Relaxed structures: ZrCuSi2

In ZrCuSi2, one Si atom in 16 (8-fold site) was replaced by Al or Ga. All runs used one cell of 32 atoms, in which the atoms and the lattice relaxed.

Al substituting for Si (8-fold site) in ZrCuSi2 (P4/nmm), 1 in 16, relaxed in r2SCAN (VASP):
{"group": "I-4m2", "cell": {"a": 7.41, "c": 18.128}, "sites": [["Al", "2c", 0, 0.5, 0.25], ["Cu", "2a", 0, 0, 0], ["Cu", "2b", 0, 0, 0.5], ["Cu", "4f", 0, 0.5, 0.0013], ["Cu", "8g", 0.2479, 0.2479, 0.5], ["Si", "2d", 0, 0.5, 0.75], ["Si", "4e", 0, 0, 0.2498], ["Si", "8h", 0.2478, 0.2522, 0.75], ["Si", "8i", 0, 0.2521, 0.4143], ["Si", "8i", 0, 0.2528, 0.9179], ["Zr", "8i", 0, 0.2428, 0.1302], ["Zr", "8i", 0, 0.2501, 0.632]]}

Al substituting for Si (8-fold site) in ZrCuSi2 (P4/nmm), 1 in 16, relaxed in PBEsol (VASP):
{"group": "I-4m2", "cell": {"a": 7.384, "c": 17.862}, "sites": [["Al", "2c", 0, 0.5, 0.25], ["Cu", "2a", 0, 0, 0], ["Cu", "2b", 0, 0, 0.5], ["Cu", "4f", 0, 0.5, 0.0012], ["Cu", "8g", 0.2479, 0.2479, 0.5], ["Si", "2d", 0, 0.5, 0.75], ["Si", "4e", 0, 0, 0.25], ["Si", "8h", 0.2477, 0.2523, 0.75], ["Si", "8i", 0, 0.2522, 0.412], ["Si", "8i", 0, 0.2528, 0.9156], ["Zr", "8i", 0, 0.243, 0.13], ["Zr", "8i", 0, 0.25, 0.6316]]}

Ga substituting for Si (8-fold site) in ZrCuSi2 (P4/nmm), 1 in 16, relaxed in r2SCAN (VASP):
{"group": "I-4m2", "cell": {"a": 7.404, "c": 18.147}, "sites": [["Cu", "2a", 0, 0, 0], ["Cu", "2b", 0, 0, 0.5], ["Cu", "4f", 0, 0.5, 0.0011], ["Cu", "8g", 0.2485, 0.2485, 0.5], ["Ga", "2c", 0, 0.5, 0.25], ["Si", "2d", 0, 0.5, 0.75], ["Si", "4e", 0, 0, 0.2498], ["Si", "8h", 0.2472, 0.2528, 0.75], ["Si", "8i", 0, 0.2513, 0.4151], ["Si", "8i", 0, 0.2519, 0.9177], ["Zr", "8i", 0, 0.2444, 0.1307], ["Zr", "8i", 0, 0.2501, 0.632]]}

Ga substituting for Si (8-fold site) in ZrCuSi2 (P4/nmm), 1 in 16, relaxed in PBEsol (VASP):
{"group": "I-4m2", "cell": {"a": 7.376, "c": 17.88}, "sites": [["Cu", "2a", 0, 0, 0], ["Cu", "2b", 0, 0, 0.5], ["Cu", "4f", 0, 0.5, 0.001], ["Cu", "8g", 0.2486, 0.2486, 0.5], ["Ga", "2c", 0, 0.5, 0.25], ["Si", "2d", 0, 0.5, 0.75], ["Si", "4e", 0, 0, 0.2499], ["Si", "8h", 0.2474, 0.2526, 0.75], ["Si", "8i", 0, 0.2514, 0.4127], ["Si", "8i", 0, 0.2519, 0.9153], ["Zr", "8i", 0, 0.2448, 0.1305], ["Zr", "8i", 0, 0.2501, 0.6316]]}
